Relaxed structures: PbMn2F6

In PbMn2F6, the spins of the Mn atoms were started parallel, alternating in sign from one plane of Mn to the next, or absent. Indices refer to the conventional cell of the ordered crystal (P-31m). The atoms, the lattice and the sizes of the moments relaxed in each state.

PbMn2F6 (P-31m), spins ferromagnetic, relaxed in r2SCAN (VASP):
{"group": "P-31m", "cell": {"a": 5.575, "c": 5.166}, "sites": [["F", "6k", 0, 0.36, 0.2819], ["Mn", "2d", "1/3", "2/3", 0.5], ["Pb", "1a", 0, 0, 0]]}

PbMn2F6 (P-31m), spins ferromagnetic, relaxed in PBEsol (VASP):
{"group": "P-31m", "cell": {"a": 5.551, "c": 5.161}, "sites": [["F", "6k", 0, 0.3592, 0.2823], ["Mn", "2d", "1/3", "2/3", 0.5], ["Pb", "1a", 0, 0, 0]]}

PbMn2F6 (P-31m), spins ferromagnetic, relaxed in LDA+U (GPAW):
{"group": "P-31m", "cell": {"a": 5.534, "c": 4.955}, "sites": [["F", "6k", 0, 0.3595, 0.2764], ["Mn", "2d", "1/3", "2/3", 0.5], ["Pb", "1a", 0, 0, 0]]}

PbMn2F6 (P-31m), spins ferromagnetic, relaxed in SCAN+rVV10 (VASP):
{"group": "P-31m", "cell": {"a": 5.556, "c": 5.095}, "sites": [["F", "6k", 0, 0.3612, 0.2798], ["Mn", "2d", "1/3", "2/3", 0.5], ["Pb", "1a", 0, 0, 0]]}

PbMn2F6 (P-31m), spins ferromagnetic, relaxed in optB88-vdW (SIESTA):
{"group": "P-31m", "cell": {"a": 5.63, "c": 5.119}, "sites": [["F", "6k", 0, 0.3645, 0.2784], ["Mn", "2d", "1/3", "2/3", 0.5], ["Pb", "1a", 0, 0, 0]]}

PbMn2F6 (P-31m), spins alternating (0001) planes, relaxed in r2SCAN (VASP):
{"group": "P-31m", "cell": {"a": 5.574, "c": 5.167}, "sites": [["F", "6k", 0, 0.36, 0.7181], ["Mn", "2d", "1/3", "2/3", 0.5], ["Pb", "1a", 0, 0, 0]]}

PbMn2F6 (P-31m), spins alternating (0001) planes, relaxed in PBEsol (VASP):
{"group": "P-31m", "cell": {"a": 5.55, "c": 5.163}, "sites": [["F", "6k", 0, 0.3591, 0.7177], ["Mn", "2d", "1/3", "2/3", 0.5], ["Pb", "1a", 0, 0, 0]]}

PbMn2F6 (P-31m), spins alternating (0001) planes, relaxed in SCAN+rVV10 (VASP):
{"group": "P-31m", "cell": {"a": 5.556, "c": 5.092}, "sites": [["F", "6k", 0, 0.3611, 0.2799], ["Mn", "2d", "1/3", "2/3", 0.5], ["Pb", "1a", 0, 0, 0]]}

PbMn2F6 (P-31m), spins alternating (0001) planes, relaxed in optB88-vdW (SIESTA):
{"group": "P-31m", "cell": {"a": 5.628, "c": 5.121}, "sites": [["F", "6k", 0, 0.3645, 0.7215], ["Mn", "2d", "1/3", "2/3", 0.5], ["Pb", "1a", 0, 0, 0]]}

PbMn2F6 (started in P-31m), spins alternating (11-20) planes, relaxed in r2SCAN (VASP):
{"group": "C2/m", "cell": {"a": 5.573, "b": 9.664, "c": 5.164, "beta": 90.0}, "sites": [["F", "4i", 0.1399, 0.5, 0.718], ["F", "8j", 0.1799, 0.1799, 0.7181], ["Mn", "4h", 0, 0.3333, 0.5], ["Pb", "2a", 0, 0, 0]]}

PbMn2F6 (started in P-31m), spins alternating (11-20) planes, relaxed in PBEsol (VASP):
{"group": "C2/m", "cell": {"a": 5.542, "b": 9.607, "c": 5.172, "beta": 90.03}, "sites": [["F", "4i", 0.1408, 0.5, 0.7173], ["F", "8j", 0.1797, 0.1795, 0.7177], ["Mn", "4h", 0, 0.3331, 0.5], ["Pb", "2a", 0, 0, 0]]}

PbMn2F6 (started in P-31m), spins alternating (11-20) planes, relaxed in SCAN+rVV10 (VASP):
{"group": "C2/m", "cell": {"a": 5.554, "b": 9.627, "c": 5.111, "beta": 90.06}, "sites": [["F", "4i", 0.1395, 0.5, 0.7184], ["F", "8j", 0.1809, 0.1804, 0.7202], ["Mn", "4h", 0, 0.3327, 0.5], ["Pb", "2a", 0, 0, 0]]}

PbMn2F6 (started in P-31m), spins alternating (11-20) planes, relaxed in optB88-vdW (SIESTA):
{"group": "C2/m", "cell": {"a": 5.633, "b": 9.745, "c": 5.116, "beta": 90.03}, "sites": [["F", "4i", 0.1354, 0.5, 0.7218], ["F", "8j", 0.1826, 0.1822, 0.7213], ["Mn", "4h", 0, 0.3333, 0.5], ["Pb", "2a", 0, 0, 0]]}

PbMn2F6 (P-31m), no spin, relaxed in r2SCAN (VASP) (doubtful):
{"group": "P-31m", "cell": {"a": 4.962, "c": 5.763}, "sites": [["F", "6k", 0, 0.358, 0.2934], ["Mn", "2d", "1/3", "2/3", 0.5], ["Pb", "1a", 0, 0, 0]]}

PbMn2F6 (P-31m), no spin, relaxed in PBEsol (VASP):
{"group": "P-31m", "cell": {"a": 4.844, "c": 5.879}, "sites": [["F", "6k", 0, 0.3584, 0.2942], ["Mn", "2d", "1/3", "2/3", 0.5], ["Pb", "1a", 0, 0, 0]]}

PbMn2F6 (P-31m), no spin, relaxed in LDA+U (GPAW):
{"group": "P-31m", "cell": {"a": 4.892, "c": 5.647}, "sites": [["F", "6k", 0, 0.3627, 0.2866], ["Mn", "2d", "1/3", "2/3", 0.5], ["Pb", "1a", 0, 0, 0]]}

PbMn2F6 (P-31m), no spin, relaxed in SCAN+rVV10 (VASP):
{"group": "P-31m", "cell": {"a": 4.918, "c": 5.772}, "sites": [["F", "6k", 0, 0.3578, 0.293], ["Mn", "2d", "1/3", "2/3", 0.5], ["Pb", "1a", 0, 0, 0]]}

PbMn2F6 (P-31m), no spin, relaxed in optB88-vdW (SIESTA):
{"group": "P-31m", "cell": {"a": 4.978, "c": 5.836}, "sites": [["F", "6k", 0, 0.3614, 0.2932], ["Mn", "2d", "1/3", "2/3", 0.5], ["Pb", "1a", 0, 0, 0]]}
